Crystal record: ScSbCr2O6 (R3)

This crystal was built from ScSbNi2O6 (R3) by replacing Ni by Cr.

The geometry is from r2SCAN (our DFT code, 500 eV cutoff) under symmetry constraints. Values from the hybrid HSE06 (our DFT code) and PBEsol (our DFT code) follow a separate relaxation.

Computing times, on virtual CPUs of a shared AMD EPYC server
Method | k-points | One run
r2SCAN (our DFT code) | 8×8×8 | 3 min on 1 CPU
PBEsol (our DFT code) | 8×8×8 | 2 min on 1 CPU
r2SCAN (our DFT code, second run) | 8×8×8 | 1.8 min on 1 CPU
HSE06 (our DFT code) | 8×8×8 | 66 s on 16 CPUs
HISS (our DFT code) | 8×8×8 | 77 s on 12 CPUs
HSE06 (VASP) | 5×5×5 | not given
PBEsol+DMFT (w2dynamics) | 8×8×8 | not given
One run is the wall time to compute the 10-atom cell from scratch, at fixed geometry with those k-points, plus any analysis of its bands, orbitals and charges, which differs between methods. DMFT's k-points and times are for primitive cells, which can have fewer atoms, and one run covers its bands and all the iterations of its loop.

Spin-orbit coupling is left out of the properties listed below, though the crystal holds Sb. Bulk ScSbCr2O6 was computed with parallel spins. At its relaxed geometry under PBEsol, the lower of two antiparallel starts ends about 25 meV per magnetic atom lower, so the moment, gap and stability given are not the ground state's.

The crystal is trigonal (R3). Its primitive cell in POSCAR format:
ScSbCr2O6
1.0
3.9907 -2.5869 2.6702
0.3528 -5.4427 0
3.9907 -2.5869 -2.6702
O Sc Cr Sb
6 1 2 1
Direct
0.6654 0.8329 0.2164
0.8329 0.2164 0.6654
0.2164 0.6654 0.8329
0.3712 0.1282 0.71
0.1282 0.71 0.3712
0.71 0.3712 0.1282
0.7907 0.7907 0.7907
0.0009 0.0009 0.0009
0.5009 0.5009 0.5009
0.2837 0.2837 0.2837

Method | Band gap (eV) | Formation energy (eV/atom) | Spin moment per atom (μB) | Volume per atom (Å³)
r2SCAN | 1.56 | −2.388 | 0.60 | 11.11
HSE06 | 2.83 | −2.282 | 0.60 | 11.08
PBEsol | 0.87 | −2.122 | 0.60 | 10.89

In r2SCAN the valence edge is mainly O p and Cr d; the conduction edge is mainly Cr d. The hybrid HISS in our DFT code disagrees on the band gap, giving 3.60 eV. Dynamical mean-field theory (PBEsol+DMFT in w2dynamics; U = 5.7 eV and J = 0.7 eV on Cr d; a static U of 8 eV on O p and 2 eV on Sb p) describes the paramagnet at 600 K. Such results depend on U and J, and a gap is typically 0.6 eV off. The paramagnet is an insulator, whose states are 53% Cr d just below the gap and 85% just above. It has a gap of about 2.1 eV and unscreened d moments of up to 2.9 μB.

At 0 K, r2SCAN finds no imaginary vibration at the zone centre.